Orthorhombic TaCu2Co3Al3 from first principles

TaCu2Co3Al3 was modelled from TiCoAl (P-62m) by replacing Ti by Cu, then replacing 33.3% of the Cu by Ta in an ordered pattern.

Structure relaxed by r2SCAN in the program VASP. Also run on that structure: LDA (GPAW). Relaxed separately: PBEsol (VASP) and the machine-learned potential MACE-MPA-0.

Computing times, on virtual CPUs of a shared Intel Xeon server
Method | k-points | One run
r2SCAN (VASP) | 5×5×12 | not given
r2SCAN (GPAW) | 5×5×12 | 3.4 min on 8 CPUs
PBEsol (VASP) | 5×5×12 | not given
LDA (GPAW) | 5×5×12 | 5.1 min on 2 CPUs
mBEEF (VASP) | 5×5×12 | not given
revTPSS (VASP) | 5×5×12 | not given
MACE-MPA-0 | n/a | under 1 s on 1 CPU
One run is the wall time to compute the 9-atom cell from scratch, at fixed geometry with those k-points, plus any analysis of its bands, orbitals and charges, which differs between methods.

The properties listed below are for a state with no moment on Co. The density of states is a broadened average over interpolated bands, and can be 20% or more from the value at the Fermi level itself.

{"space_group": "Amm2 (No. 38)", "abc_angstrom": [2.781, 11.869, 6.955], "angles": [90, 90, 90], "sites": [["Al", "2b", 0.5, 0, 0.74], ["Al", "4e", 0.5, 0.1568, 0.1291], ["Ta", "2a", 0, 0, 0.3788], ["Cu", "4d", 0, 0.313, 0.3075], ["Co", "2a", 0, 0, 0.0253], ["Co", "4e", 0.5, 0.1583, 0.4914]]}

At 0 K, MACE-MPA-0 finds it unstable, with imaginary vibration in a supercell of 18 atoms (down to 45i cm⁻¹).

Method | Formation energy (eV/atom) | Volume per atom (Å³) | Bulk modulus (GPa) | Density of states within 0.4 eV of E_F (states/eV per atom)
r2SCAN | −0.127 | 12.75 | n/a | 0.59
PBEsol | −0.206 | 12.66 | n/a | 0.65
MACE-MPA-0 | −0.226 | 12.99 | 144 | n/a
LDA | n/a | n/a | n/a | 0.65

It has no band gap in r2SCAN. The force field EAM disagrees on the bulk modulus, giving 96 GPa.